BaSrSb2O7 (Amm2)

BaSrSb2O7 was built from Sr2Ta2O7 (Cmcm) by replacing Ta by Sb, then replacing 50% of the Sr by Ba in an ordered pattern.

Method
We optimised the atoms and lattice with plane-wave r2SCAN in VASP, keeping the symmetry. For comparison we relaxed it with the machine-learned potential MACE-MPA-0.

Computing times, on virtual CPUs of a shared Intel Xeon server
Method | k-points | One run
r2SCAN (VASP) | 8×6×8 | not given
r2SCAN (GPAW) | 8×6×8 | 4.1 h on 8 CPUs
rMS-RPBEl (VASP) | 8×6×8 | not given
MACE-MPA-0 | n/a | under 1 s on 1 CPU
One run is the wall time to compute the 22-atom cell from scratch, at fixed geometry with those k-points, plus any analysis of its bands, orbitals and charges, which differs between methods.

Structure
The crystal is orthorhombic, Amm2 (No. 38), with a = 5.771 Å, b = 4.010 Å, c = 27.633 Å. Its sites are O 4c (0.246, 0, 0.9984), 2a (0, 0, 0.5446), 2b (1/2, 0, 0.4509), 2a (0, 0, 0.3556), 2b (1/2, 0, 0.6479), 4c (0.232, 0, 0.9024), 4c (0.262, 0, 0.0982), 4c (0.230, 0, 0.7959), 4c (0.256, 0, 0.2035); Sr 2a (0, 0, 0.7147), 2a (0, 0, 0.4465); Ba 2b (1/2, 0, 0.2894), 2b (1/2, 0, 0.5524); Sb 2a (0, 0, 0.8448), 2b (1/2, 0, 0.1573), 2a (0, 0, 0.0539), 2b (1/2, 0, 0.9451). Sb has 6 O at 1.89 to 2.13 Å.

Properties
Method | Formation energy (eV/atom) | Volume per atom (Å³) | Bulk modulus (GPa)
r2SCAN | −2.238 | 14.54 | n/a
MACE-MPA-0 | −2.148 | 15.30 | 106

It has no band gap in r2SCAN.

Stability
At 0 K, MACE-MPA-0 finds it unstable, with imaginary vibration in a supercell of 44 atoms (down to 71i cm⁻¹).